Relaxed structures: Ca2AgSb

In Ca2AgSb, every Ca atom was replaced by Mg or Ba. Each began in the structure of Ca2AgSb, and the atoms and the lattice relaxed within its symmetry.

Ba2AgSb (Fm-3m), relaxed in LDA (SIESTA):
{"group": "Fm-3m", "cell": {"a": 8.049}, "sites": [["Ag", "4a", 0, 0, 0], ["Ba", "8c", 0.25, 0.25, 0.25], ["Sb", "4b", 0, 0, 0.5]]}
